Crystal record: LiAlHf2O6 (P4/mmm)

LiAlHf2O6 was built from LiAlZr2O6 (P4/mmm; itself made from PbZrO3 by substitution) by replacing Zr by Hf.

How was it computed?
Structure relaxed by PBE in the program VASP. Relaxed separately: the machine-learned potential SevenNet-0 and r2SCAN (VASP).

Computing times, on virtual CPUs of a shared server
Method | k-points | One run
PBE (VASP) | 8×8×4 | 1.9 min on 1 CPU
r2SCAN (VASP) | 8×8×4 | 2.4 min on 2 CPUs
SevenNet-0 | n/a | under 1 s on 1 CPU
One run is the wall time to compute the 10-atom cell from scratch, at fixed geometry with those k-points, plus any analysis of its bands, orbitals and charges, which differs between methods.

A machine-learned potential finds that this structure, once disturbed, distorts and gains at least 760 meV per atom.

Where are the atoms?
{"space_group": "P4/mmm (No. 123)", "abc_angstrom": [4.026, 4.026, 8.112], "angles": [90, 90, 90], "sites": [["Li", "1c", 0.5, 0.5, 0], ["O", "1a", 0, 0, 0], ["O", "4i", 0, 0.5, 0.2986], ["O", "1b", 0, 0, 0.5], ["Al", "1d", 0.5, 0.5, 0.5], ["Hf", "2g", 0, 0, 0.2556]]}

What does the calculation predict?
Method | Band gap (eV) | Formation energy (eV/atom) | Volume per atom (Å³)
PBE | 0.00 | −2.374 | 13.15
SevenNet-0 | n/a | −2.423 | 13.10
r2SCAN | 0.35 | n/a | 12.80

It has no band gap in PBE.

What is known of its stability?
At 0 K, SevenNet-0 finds it unstable, with imaginary vibration at the zone centre (down to 320i cm⁻¹).